Relaxed structures: Ge3Si6C

In Ge3Si6C, every Si atom was replaced by Sn or Pb. Each began in the structure of Ge3Si6C, and the atoms and the lattice relaxed within its symmetry.

Ge3Si6C (R3m), relaxed in r2SCAN+SOC:
{"group": "R3m", "cell": {"a": 3.761, "c": 46.243}, "sites": [["C", "3a", 0, 0, 0.9019], ["Ge", "3a", 0, 0, 0.1012], ["Ge", "3a", 0, 0, 0.154], ["Ge", "3a", 0, 0, 0.6977], ["Si", "3a", 0, 0, 0.2948], ["Si", "3a", 0, 0, 0.3455], ["Si", "3a", 0, 0, 0.5059], ["Si", "3a", 0, 0, 0.5564], ["Si", "3a", 0, 0, 0.7493], ["Si", "3a", 0, 0, 0.9432]]}

Ge3Si6C (R3m), relaxed in HSE06:
{"group": "R3m", "cell": {"a": 3.757, "c": 46.274}, "sites": [["C", "3a", 0, 0, 0.0981], ["Ge", "3a", 0, 0, 0.3024], ["Ge", "3a", 0, 0, 0.8459], ["Ge", "3a", 0, 0, 0.8987], ["Si", "3a", 0, 0, 0.0569], ["Si", "3a", 0, 0, 0.2508], ["Si", "3a", 0, 0, 0.4434], ["Si", "3a", 0, 0, 0.4939], ["Si", "3a", 0, 0, 0.6547], ["Si", "3a", 0, 0, 0.7053]]}

Ge3Sn6C (R3m), relaxed in r2SCAN+SOC:
{"group": "R3m", "cell": {"a": 4.246, "c": 52.793}, "sites": [["C", "3a", 0, 0, 0.8988], ["Ge", "3a", 0, 0, 0.103], ["Ge", "3a", 0, 0, 0.1496], ["Ge", "3a", 0, 0, 0.702], ["Sn", "3a", 0, 0, 0.2976], ["Sn", "3a", 0, 0, 0.351], ["Sn", "3a", 0, 0, 0.5007], ["Sn", "3a", 0, 0, 0.5549], ["Sn", "3a", 0, 0, 0.7522], ["Sn", "3a", 0, 0, 0.9402]]}

Ge3Sn6C (R3m), relaxed in HSE06:
{"group": "R3m", "cell": {"a": 4.243, "c": 52.683}, "sites": [["C", "3a", 0, 0, 0.8989], ["Ge", "3a", 0, 0, 0.103], ["Ge", "3a", 0, 0, 0.1497], ["Ge", "3a", 0, 0, 0.7019], ["Sn", "3a", 0, 0, 0.2975], ["Sn", "3a", 0, 0, 0.3509], ["Sn", "3a", 0, 0, 0.5007], ["Sn", "3a", 0, 0, 0.555], ["Sn", "3a", 0, 0, 0.7522], ["Sn", "3a", 0, 0, 0.9402]]}

Ge3Pb6C (R3m), unstable to distortion according to a learned potential, relaxed in r2SCAN+SOC:
{"group": "R3m", "cell": {"a": 4.386, "c": 55.954}, "sites": [["C", "3a", 0, 0, 0.1023], ["Ge", "3a", 0, 0, 0.296], ["Ge", "3a", 0, 0, 0.8523], ["Ge", "3a", 0, 0, 0.8959], ["Pb", "3a", 0, 0, 0.0621], ["Pb", "3a", 0, 0, 0.247], ["Pb", "3a", 0, 0, 0.4461], ["Pb", "3a", 0, 0, 0.5007], ["Pb", "3a", 0, 0, 0.6468], ["Pb", "3a", 0, 0, 0.7008]]}

Ge3Pb6C (R3m), unstable to distortion according to a learned potential, relaxed in HSE06:
{"group": "R3m", "cell": {"a": 4.382, "c": 55.996}, "sites": [["C", "3a", 0, 0, 0.8982], ["Ge", "3a", 0, 0, 0.1039], ["Ge", "3a", 0, 0, 0.1476], ["Ge", "3a", 0, 0, 0.7037], ["Pb", "3a", 0, 0, 0.2993], ["Pb", "3a", 0, 0, 0.353], ["Pb", "3a", 0, 0, 0.4994], ["Pb", "3a", 0, 0, 0.5542], ["Pb", "3a", 0, 0, 0.7527], ["Pb", "3a", 0, 0, 0.9379]]}
